Relaxed structures: Pt2S3Se

In a sheet of Pt2S3Se, one Pt atom in 12 (site 3 of 3) was replaced by V, Rh or Bi. All runs used one cell of 36 atoms, in which the atoms and the in-plane lattice relaxed.

A sheet of Pt2S3Se, relaxed in r2SCAN:
36
Lattice="12.3869 0 0 0 10.7278 0 0 0 15.8029" pbc="T T F"
Se 2.066 0 6.467
Se 2.066 3.576 6.467
Se 2.066 7.152 6.467
S 5.209 1.788 6.649
S 5.209 5.364 6.649
S 5.209 8.94 6.649
S 8.261 0 6.705
S 11.298 1.788 6.744
S 8.261 3.576 6.705
S 11.298 5.364 6.744
S 8.261 7.152 6.705
S 11.298 8.94 6.744
Pt 3.136 1.788 7.836
Pt 3.136 5.364 7.836
Pt 3.136 8.94 7.836
Pt 0 0 7.901
Pt 6.193 0 7.901
Pt 0 3.576 7.901
Pt 6.193 3.576 7.901
Pt 0 7.152 7.901
Pt 6.193 7.152 7.901
Pt 9.251 1.788 7.967
Pt 9.251 5.364 7.967
Pt 9.251 8.94 7.967
S 4.125 0 9.098
S 1.089 1.788 9.059
S 4.125 3.576 9.098
S 1.089 5.364 9.059
S 4.125 7.152 9.098
S 1.089 8.94 9.059
S 7.178 1.788 9.154
S 7.178 5.364 9.154
S 7.178 8.94 9.154
Se 10.32 0 9.336
Se 10.32 3.576 9.336
Se 10.32 7.152 9.336

A sheet of Pt2S3Se, relaxed in PBEsol:
36
Lattice="12.3782 0 0 0 10.7172 0 0 0 15.8029" pbc="T T F"
Se 2.063 0 6.484
Se 2.063 3.572 6.484
Se 2.063 7.145 6.484
S 8.256 0 6.729
S 5.206 1.786 6.671
S 8.256 3.572 6.729
S 5.206 5.359 6.671
S 8.256 7.145 6.729
S 5.206 8.931 6.671
S 11.289 1.786 6.769
S 11.289 5.359 6.769
S 11.289 8.931 6.769
Pt 3.135 1.786 7.834
Pt 3.135 5.359 7.834
Pt 3.135 8.931 7.834
Pt 0 0 7.901
Pt 6.189 0 7.901
Pt 0 3.572 7.901
Pt 6.189 3.572 7.901
Pt 0 7.145 7.901
Pt 6.189 7.145 7.901
Pt 9.243 1.786 7.969
Pt 9.243 5.359 7.969
Pt 9.243 8.931 7.969
S 1.089 1.786 9.033
S 1.089 5.359 9.033
S 1.089 8.931 9.033
S 4.122 0 9.073
S 7.172 1.786 9.132
S 4.122 3.572 9.073
S 7.172 5.359 9.132
S 4.122 7.145 9.073
S 7.172 8.931 9.132
Se 10.315 0 9.319
Se 10.315 3.572 9.319
Se 10.315 7.145 9.319

V substituting for Pt (site 3 of 3) in a sheet of Pt2S3Se, 1 in 12, spin-polarized, relaxed in r2SCAN:
36
Lattice="12.3427 0 0 0 10.6823 0 0 0 15.8029" pbc="T T F"
Se 2.065 0 6.4
Se 2.061 3.559 6.472
Se 2.061 7.123 6.472
S 5.176 1.776 6.648
S 5.176 8.906 6.648
S 8.233 0 6.695
S 11.264 1.783 6.697
S 8.234 3.55 6.693
S 5.183 5.341 6.652
S 11.267 5.341 6.727
S 8.234 7.132 6.693
S 11.264 8.9 6.697
Pt 3.112 1.766 7.844
Pt 3.112 8.916 7.844
V 0 0 7.901
Pt 6.171 0 7.901
Pt 0 3.561 7.901
Pt 6.171 3.552 7.901
Pt 3.124 5.341 7.852
Pt 0 7.121 7.901
Pt 6.171 7.13 7.901
Pt 9.23 1.766 7.959
Pt 9.219 5.341 7.951
Pt 9.23 8.916 7.959
S 4.11 0 9.108
S 1.078 1.783 9.106
S 4.109 3.55 9.11
S 1.075 5.341 9.076
S 4.109 7.132 9.11
S 1.078 8.9 9.106
S 7.167 1.776 9.155
S 7.16 5.341 9.151
S 7.167 8.906 9.155
Se 10.282 3.559 9.331
Se 10.282 7.123 9.331
Se 10.278 0 9.402

V substituting for Pt (site 3 of 3) in a sheet of Pt2S3Se, 1 in 12, spin-polarized, relaxed in PBEsol:
36
Lattice="12.3261 0 0 0 10.654 0 0 0 15.8029" pbc="T T F"
Se 2.051 0 6.421
Se 2.056 3.549 6.488
Se 2.056 7.105 6.488
S 8.221 0 6.714
S 5.168 1.77 6.667
S 11.252 1.769 6.721
S 8.222 3.54 6.712
S 5.175 5.327 6.673
S 11.251 5.327 6.749
S 8.222 7.114 6.712
S 5.168 8.884 6.667
S 11.252 8.885 6.721
Pt 3.108 1.76 7.846
Pt 3.108 8.894 7.846
V 0 0 7.901
Pt 6.163 0 7.901
Pt 0 3.549 7.901
Pt 6.163 3.541 7.901
Pt 3.121 5.327 7.855
Pt 9.205 5.327 7.948
Pt 0 7.105 7.901
Pt 6.163 7.113 7.901
Pt 9.218 1.76 7.957
Pt 9.218 8.894 7.957
S 4.105 0 9.089
S 1.074 1.769 9.082
S 7.158 1.77 9.135
S 4.104 3.54 9.091
S 1.075 5.327 9.054
S 7.151 5.327 9.13
S 4.104 7.114 9.091
S 1.074 8.885 9.082
S 7.158 8.884 9.135
Se 10.27 3.549 9.315
Se 10.27 7.105 9.315
Se 10.275 0 9.382

Rh substituting for Pt (site 3 of 3) in a sheet of Pt2S3Se, 1 in 12, relaxed in r2SCAN:
36
Lattice="12.3957 0 0 0 10.7037 0 0 0 15.8029" pbc="T T F"
Se 2.059 0 6.469
Se 2.063 3.567 6.469
Se 2.063 7.137 6.469
S 5.215 1.784 6.645
S 5.206 5.352 6.649
S 5.215 8.919 6.645
S 8.267 0 6.714
S 8.261 3.571 6.7
S 11.296 5.352 6.729
S 8.261 7.133 6.7
S 11.308 1.775 6.758
S 11.308 8.929 6.758
Pt 3.136 1.782 7.842
Pt 3.139 5.352 7.847
Pt 3.136 8.922 7.842
Rh 0 0 7.901
Pt 6.198 0 7.901
Pt 0 3.574 7.901
Pt 6.198 3.566 7.901
Pt 0 7.13 7.901
Pt 6.198 7.137 7.901
Pt 9.259 1.782 7.961
Pt 9.257 5.352 7.956
Pt 9.259 8.922 7.961
S 1.087 1.775 9.044
S 1.087 8.929 9.044
S 4.129 0 9.089
S 4.135 3.571 9.103
S 1.1 5.352 9.073
S 4.135 7.133 9.103
S 7.181 1.784 9.158
S 7.19 5.352 9.153
S 7.181 8.919 9.158
Se 10.337 0 9.334
Se 10.333 3.567 9.334
Se 10.333 7.137 9.334

Rh substituting for Pt (site 3 of 3) in a sheet of Pt2S3Se, 1 in 12, relaxed in PBEsol:
36
Lattice="12.3918 0 0 0 10.6971 0 0 0 15.8029" pbc="T T F"
Se 2.052 0 6.495
Se 2.062 3.565 6.489
Se 2.062 7.132 6.489
S 8.263 0 6.738
S 5.213 1.783 6.669
S 8.258 3.569 6.723
S 5.205 5.349 6.673
S 8.258 7.128 6.723
S 5.213 8.914 6.669
S 11.308 1.768 6.791
S 11.293 5.349 6.756
S 11.308 8.929 6.791
Pt 3.139 1.782 7.843
Pt 3.139 5.349 7.847
Pt 3.139 8.915 7.843
Rh 0 0 7.901
Pt 6.196 0 7.901
Pt 0 3.572 7.901
Pt 6.196 3.565 7.901
Pt 0 7.125 7.901
Pt 6.196 7.132 7.901
Pt 9.253 1.782 7.96
Pt 9.253 5.349 7.956
Pt 9.253 8.915 7.96
S 1.084 1.768 9.012
S 1.099 5.349 9.047
S 1.084 8.929 9.012
S 4.128 0 9.065
S 7.178 1.783 9.134
S 4.134 3.569 9.08
S 7.187 5.349 9.13
S 4.134 7.128 9.08
S 7.178 8.914 9.134
Se 10.339 0 9.308
Se 10.33 3.565 9.314
Se 10.33 7.132 9.314

Bi substituting for Pt (site 3 of 3) in a sheet of Pt2S3Se, 1 in 12, relaxed in r2SCAN:
36
Lattice="12.464 0 0 0 10.8015 0 0 0 15.8029" pbc="T T F"
Se 2.345 0 6.347
Se 2.095 3.612 6.487
Se 2.095 7.189 6.487
S 11.243 2.027 6.611
S 11.243 8.775 6.611
S 8.297 0 6.703
S 5.253 1.805 6.657
S 8.295 3.61 6.694
S 5.237 5.401 6.66
S 11.361 5.401 6.732
S 8.295 7.191 6.694
S 5.253 8.996 6.657
Pt 3.192 1.821 7.847
Pt 3.192 8.98 7.847
Bi 0 0 7.901
Pt 6.232 0 7.901
Pt 0 3.639 7.901
Pt 6.232 3.606 7.901
Pt 3.167 5.401 7.855
Pt 9.297 5.401 7.948
Pt 0 7.162 7.901
Pt 6.232 7.196 7.901
Pt 9.272 1.821 7.956
Pt 9.272 8.98 7.956
S 4.167 0 9.1
S 7.211 1.805 9.146
S 4.169 3.61 9.108
S 1.103 5.401 9.071
S 7.227 5.401 9.143
S 4.169 7.191 9.108
S 7.211 8.996 9.146
S 1.221 2.027 9.192
S 1.221 8.775 9.192
Se 10.369 3.612 9.316
Se 10.369 7.189 9.316
Se 10.119 0 9.456

Bi substituting for Pt (site 3 of 3) in a sheet of Pt2S3Se, 1 in 12, relaxed in PBEsol:
36
Lattice="12.4423 0 0 0 10.7808 0 0 0 15.8029" pbc="T T F"
Se 2.348 0 6.359
Se 2.09 3.606 6.504
Se 2.09 7.175 6.504
S 11.22 2.031 6.629
S 11.22 8.75 6.629
S 8.284 0 6.725
S 5.242 1.799 6.677
S 8.282 3.602 6.714
S 5.229 5.39 6.683
S 8.282 7.179 6.714
S 5.242 8.982 6.677
S 11.339 5.39 6.752
Pt 3.186 1.817 7.848
Pt 3.186 8.964 7.848
Bi 0 0 7.901
Pt 6.221 0 7.901
Pt 0 3.632 7.901
Pt 6.221 3.597 7.901
Pt 3.163 5.39 7.857
Pt 9.28 5.39 7.946
Pt 0 7.149 7.901
Pt 6.221 7.184 7.901
Pt 9.257 1.817 7.955
Pt 9.257 8.964 7.955
S 4.158 0 9.078
S 7.2 1.799 9.126
S 4.16 3.602 9.089
S 1.104 5.39 9.051
S 7.213 5.39 9.12
S 4.16 7.179 9.089
S 7.2 8.982 9.126
S 1.223 2.031 9.174
S 1.223 8.75 9.174
Se 10.352 3.606 9.299
Se 10.352 7.175 9.299
Se 10.094 0 9.444
